Relaxed structures: Li2BeSn

In Li2BeSn, a fraction x of the Sn atoms was replaced by Ge. Every composition used one cell of 16 atoms with 4 of these sites, and the atoms and the lattice relaxed.

Li2BeSn (F-43m), relaxed in HSE06 (VASP):
{"group": "F-43m", "cell": {"a": 6.167}, "sites": [["Be", "4b", 0, 0, 0.5], ["Li", "4a", 0, 0, 0], ["Li", "4c", 0.25, 0.25, 0.25], ["Sn", "4d", 0.25, 0.25, 0.75]]}

Li2BeSn (F-43m), relaxed in PBEsol (Quantum ESPRESSO):
{"group": "F-43m", "cell": {"a": 6.141}, "sites": [["Be", "4b", 0, 0, 0.5], ["Li", "4a", 0, 0, 0], ["Li", "4c", 0.25, 0.25, 0.25], ["Sn", "4d", 0.25, 0.25, 0.75]]}

Li2BeSn (F-43m), relaxed in r2SCAN (VASP):
{"group": "F-43m", "cell": {"a": 6.179}, "sites": [["Be", "4b", 0, 0, 0.5], ["Li", "4a", 0, 0, 0], ["Li", "4c", 0.25, 0.25, 0.25], ["Sn", "4d", 0.25, 0.25, 0.75]]}

Li2BeSn (F-43m), relaxed in TM (VASP):
{"group": "F-43m", "cell": {"a": 6.11}, "sites": [["Be", "4b", 0, 0, 0.5], ["Li", "4a", 0, 0, 0], ["Li", "4c", 0.25, 0.25, 0.25], ["Sn", "4d", 0.25, 0.25, 0.75]]}

Li8Be4Sn3Ge (P-43m), relaxed in PBEsol (Quantum ESPRESSO):
{"group": "P-43m", "cell": {"a": 6.054}, "sites": [["Be", "4e", 0.2438, 0.2438, 0.7562], ["Ge", "1a", 0, 0, 0], ["Li", "1b", 0.5, 0.5, 0.5], ["Li", "3d", 0, 0, 0.5], ["Li", "4e", 0.2405, 0.2405, 0.2405], ["Sn", "3c", 0, 0.5, 0.5]]}

Li8Be4Sn3Ge (P-43m), relaxed in r2SCAN (VASP):
{"group": "P-43m", "cell": {"a": 6.086}, "sites": [["Be", "4e", 0.2442, 0.2442, 0.7558], ["Ge", "1a", 0, 0, 0], ["Li", "1b", 0.5, 0.5, 0.5], ["Li", "3d", 0, 0, 0.5], ["Li", "4e", 0.24, 0.24, 0.24], ["Sn", "3c", 0, 0.5, 0.5]]}

Li8Be4Sn3Ge (P-43m), relaxed in LDA (GPAW):
{"group": "P-43m", "cell": {"a": 5.987}, "sites": [["Be", "4e", 0.2439, 0.2439, 0.7561], ["Ge", "1a", 0, 0, 0], ["Li", "1b", 0.5, 0.5, 0.5], ["Li", "3d", 0, 0, 0.5], ["Li", "4e", 0.2408, 0.2408, 0.2408], ["Sn", "3c", 0, 0.5, 0.5]]}

Li4Be2SnGe (P-4m2), relaxed in HSE06 (VASP):
{"group": "P-4m2", "cell": {"a": 4.227, "c": 6.004}, "sites": [["Be", "2g", 0, 0.5, 0.761], ["Ge", "1b", 0.5, 0.5, 0], ["Li", "1a", 0, 0, 0], ["Li", "1c", 0.5, 0.5, 0.5], ["Li", "2g", 0, 0.5, 0.2327], ["Sn", "1d", 0, 0, 0.5]]}

Li4Be2SnGe (P-4m2), relaxed in PBEsol (Quantum ESPRESSO):
{"group": "P-4m2", "cell": {"a": 4.211, "c": 5.984}, "sites": [["Be", "2g", 0, 0.5, 0.7615], ["Ge", "1b", 0.5, 0.5, 0], ["Li", "1a", 0, 0, 0], ["Li", "1c", 0.5, 0.5, 0.5], ["Li", "2g", 0, 0.5, 0.2327], ["Sn", "1d", 0, 0, 0.5]]}

Li4Be2SnGe (P-4m2), relaxed in r2SCAN (VASP):
{"group": "P-4m2", "cell": {"a": 4.23, "c": 6.014}, "sites": [["Be", "2g", 0, 0.5, 0.7608], ["Ge", "1b", 0.5, 0.5, 0], ["Li", "1a", 0, 0, 0], ["Li", "1c", 0.5, 0.5, 0.5], ["Li", "2g", 0, 0.5, 0.2313], ["Sn", "1d", 0, 0, 0.5]]}

Li4Be2SnGe (P-4m2), relaxed in LDA (GPAW):
{"group": "P-4m2", "cell": {"a": 4.166, "c": 5.918}, "sites": [["Be", "2g", 0, 0.5, 0.7612], ["Ge", "1b", 0.5, 0.5, 0], ["Li", "1a", 0, 0, 0], ["Li", "1c", 0.5, 0.5, 0.5], ["Li", "2g", 0, 0.5, 0.2331], ["Sn", "1d", 0, 0, 0.5]]}

Li4Be2SnGe (P-4m2), relaxed in TM (VASP):
{"group": "P-4m2", "cell": {"a": 4.187, "c": 5.953}, "sites": [["Be", "2g", 0, 0.5, 0.7613], ["Ge", "1b", 0.5, 0.5, 0], ["Li", "1a", 0, 0, 0], ["Li", "1c", 0.5, 0.5, 0.5], ["Li", "2g", 0, 0.5, 0.2169], ["Sn", "1d", 0, 0, 0.5]]}

Li8Be4SnGe3 (P-43m), relaxed in PBEsol (Quantum ESPRESSO):
{"group": "P-43m", "cell": {"a": 5.871}, "sites": [["Be", "4e", 0.2446, 0.2446, 0.2446], ["Ge", "3d", 0, 0, 0.5], ["Li", "1a", 0, 0, 0], ["Li", "3c", 0, 0.5, 0.5], ["Li", "4e", 0.2419, 0.2419, 0.7581], ["Sn", "1b", 0.5, 0.5, 0.5]]}

Li8Be4SnGe3 (P-43m), relaxed in r2SCAN (VASP):
{"group": "P-43m", "cell": {"a": 5.9}, "sites": [["Be", "4e", 0.2449, 0.2449, 0.2449], ["Ge", "3d", 0, 0, 0.5], ["Li", "1a", 0, 0, 0], ["Li", "3c", 0, 0.5, 0.5], ["Li", "4e", 0.2418, 0.2418, 0.7582], ["Sn", "1b", 0.5, 0.5, 0.5]]}

Li8Be4SnGe3 (P-43m), relaxed in LDA (GPAW):
{"group": "P-43m", "cell": {"a": 5.812}, "sites": [["Be", "4e", 0.2448, 0.2448, 0.2448], ["Ge", "3d", 0, 0, 0.5], ["Li", "1a", 0, 0, 0], ["Li", "3c", 0, 0.5, 0.5], ["Li", "4e", 0.2421, 0.2421, 0.7579], ["Sn", "1b", 0.5, 0.5, 0.5]]}

Li8Be4SnGe3 (P-43m), relaxed in TM (VASP):
{"group": "P-43m", "cell": {"a": 5.836}, "sites": [["Be", "4e", 0.2443, 0.2443, 0.2443], ["Ge", "3d", 0, 0, 0.5], ["Li", "1a", 0, 0, 0], ["Li", "3c", 0, 0.5, 0.5], ["Li", "4e", 0.2409, 0.2409, 0.7591], ["Sn", "1b", 0.5, 0.5, 0.5]]}

Li2BeGe (F-43m), relaxed in HSE06 (VASP):
{"group": "F-43m", "cell": {"a": 5.792}, "sites": [["Be", "4b", 0, 0, 0.5], ["Ge", "4d", 0.25, 0.25, 0.75], ["Li", "4a", 0, 0, 0], ["Li", "4c", 0.25, 0.25, 0.25]]}

Li2BeGe (F-43m), relaxed in PBEsol (Quantum ESPRESSO):
{"group": "F-43m", "cell": {"a": 5.773}, "sites": [["Be", "4b", 0, 0, 0.5], ["Ge", "4d", 0.25, 0.25, 0.75], ["Li", "4a", 0, 0, 0], ["Li", "4c", 0.25, 0.25, 0.25]]}

Li2BeGe (F-43m), relaxed in r2SCAN (VASP):
{"group": "F-43m", "cell": {"a": 5.795}, "sites": [["Be", "4b", 0, 0, 0.5], ["Ge", "4d", 0.25, 0.25, 0.75], ["Li", "4a", 0, 0, 0], ["Li", "4c", 0.25, 0.25, 0.25]]}

Li2BeGe (F-43m), relaxed in LDA (GPAW):
{"group": "F-43m", "cell": {"a": 5.719}, "sites": [["Be", "4b", 0, 0, 0.5], ["Ge", "4d", 0.25, 0.25, 0.75], ["Li", "4a", 0, 0, 0], ["Li", "4c", 0.25, 0.25, 0.25]]}
